Relaxed structures: Au2HPS4

In Au2HPS4, a fraction x of the Au atoms was replaced by Na. Every composition used one cell of 8 atoms with 2 of these sites, and the atoms and the lattice relaxed.

Au2HPS4 (P1), relaxed in optPBE-vdW (VASP):
8
Lattice="6.1107 0.0244 0.1625 0.1369 3.2658 -5.2561 -2.6111 2.4292 5.4424" pbc="T T T"
S 2.383 3.455 -3.516
Au 4.864 3.566 -1.364
S 4.535 1.416 -0.513
Au 0.397 0.632 0.392
S 2.225 3.498 0.707
P 3.393 1.833 1.284
H 1.381 3.346 1.763
S -1.496 2.374 2.692

Au2HPS4 (P1), relaxed in WC (GPAW):
8
Lattice="5.8515 -0.0323 0.0188 0.2225 3.3383 -5.4245 -2.6424 2.0924 5.4151" pbc="T T T"
S 2.38 3.373 -3.86
Au 4.611 3.521 -1.563
S 4.262 1.396 -0.737
Au 0.374 0.468 0.126
S 2.022 3.348 0.727
P 3.255 1.693 1.119
H 1.136 2.955 1.698
S -1.287 2.188 2.627

Au2HPS4 (P1), relaxed in r2SCAN+SOC (our DFT code):
8
Lattice="6.1617 0.1032 0.0803 0.2537 3.3387 -5.3746 -2.6759 2.3052 5.5104" pbc="T T T"
S 2.515 3.553 -3.803
Au 4.848 3.597 -1.461
S 4.581 1.507 -0.566
Au 0.412 0.707 0.308
S 2.332 3.533 0.71
P 3.437 1.836 1.221
H 1.496 3.368 1.759
S -1.537 2.179 2.745

Au2HPS4 (P1), relaxed in HSE06 (VASP):
8
Lattice="6.4075 0.3595 0.0722 0.4093 3.4216 -5.4601 -2.7027 2.5949 5.8189" pbc="T T T"
S 2.831 3.964 -3.901
Au 5.045 3.884 -1.411
S 4.822 1.829 -0.411
Au 0.493 1.046 0.432
S 2.621 3.887 0.824
P 3.629 2.145 1.325
H 1.82 3.81 1.901
S 4.743 2.493 2.979

NaAuHPS4 (P1), relaxed in PBEsol (our DFT code):
8
Lattice="6.552 -0.302 0.406 -0.2493 3.3624 -5.2551 -2.7117 2.111 5.0034" pbc="T T T"
S 2.273 3.112 -3.595
Au 4.745 3.287 -1.442
S 4.551 1.18 -0.594
Na 0.345 0.721 0.254
S 2.3 3.048 0.812
P 3.553 1.375 1.222
H 1.674 3.001 2.036
S -1.562 2.204 2.259

NaAuHPS4 (P1), relaxed in optPBE-vdW (VASP):
8
Lattice="6.4074 -0.3658 0.3733 -0.2493 3.3408 -5.2751 -2.7008 2.3088 5.1567" pbc="T T T"
S 1.991 3.263 -3.37
Au 4.704 3.176 -1.392
S 4.326 1.05 -0.506
Na 0.479 0.82 -0.05
S 2.281 3.178 0.872
P 3.428 1.41 1.363
H 1.52 3.132 1.999
S -1.434 2.245 2.367

NaAuHPS4 (P1), relaxed in WC (GPAW):
8
Lattice="6.6559 -0.3137 0.2821 -0.1556 3.4105 -5.252 -2.8603 2.0106 4.9708" pbc="T T T"
S 2.441 3.071 -3.773
Au 4.852 3.313 -1.519
S 4.641 1.165 -0.714
Na 0.264 0.691 0.379
S 2.301 2.974 0.67
P 3.594 1.323 1.079
H 1.719 2.951 1.916
S -1.677 2.204 2.278

NaAuHPS4 (P1), relaxed in r2SCAN+SOC (our DFT code):
8
Lattice="6.4466 -0.324 0.4346 -0.2772 3.3493 -5.3042 -2.6542 2.2706 5.1407" pbc="T T T"
S 2.061 3.254 -3.46
Au 4.668 3.236 -1.39
S 4.4 1.152 -0.483
Na 0.471 0.82 0.009
S 2.322 3.169 0.943
P 3.479 1.428 1.362
H 1.597 3.093 2.082
S -1.468 2.198 2.327

NaAuHPS4 (P1), relaxed in HSE06 (VASP):
8
Lattice="6.5341 -0.3511 0.39 -0.2498 3.4991 -5.3177 -2.732 2.4152 5.199" pbc="T T T"
S 2.142 3.445 -3.604
Au 4.667 3.415 -1.4
S 4.469 1.321 -0.486
Na 0.496 0.977 -0.052
S 2.351 3.23 1.01
P 3.518 1.502 1.34
H 1.663 3.111 2.163
S -1.575 2.266 2.383

Na2HPS4 (Cm), relaxed in PBEsol (our DFT code):
{"group": "Cm", "cell": {"a": 8.034, "b": 10.146, "c": 5.768, "beta": 130.85}, "sites": [["H", "2a", 0.3147, 0.5, 0.5189], ["Na", "4b", 0.3189, 0.2169, 0.3081], ["P", "2a", 0.0271, 0.5, 0.9028], ["S", "2a", 0.0823, 0.5, 0.6068], ["S", "2a", 0.3622, 0.5, 0.3274], ["S", "4b", 0.3813, 0.1712, 0.8692]]}

Na2HPS4 (Cm), relaxed in optPBE-vdW (VASP):
{"group": "Cm", "cell": {"a": 7.908, "b": 10.232, "c": 5.852, "beta": 129.62}, "sites": [["H", "2a", 0.4963, 0, 0.491], ["Na", "4b", 0.0238, 0.217, 0.6826], ["P", "2a", 0.3109, 0.5, 0.0994], ["S", "2a", 0.2638, 0.5, 0.4025], ["S", "2a", 0.4661, 0, 0.6964], ["S", "4b", 0.4539, 0.329, 0.1175]]}

Na2HPS4 (Cm), relaxed in HSE06 (VASP):
{"group": "Cm", "cell": {"a": 8.399, "b": 10.271, "c": 5.876, "beta": 131.71}, "sites": [["H", "2a", 0.3108, 0.5, 0.5113], ["Na", "4b", 0.3202, 0.2162, 0.3032], ["P", "2a", 0.0275, 0.5, 0.9042], ["S", "2a", 0.0718, 0.5, 0.6085], ["S", "2a", 0.3521, 0.5, 0.3247], ["S", "4b", 0.392, 0.168, 0.8778]]}
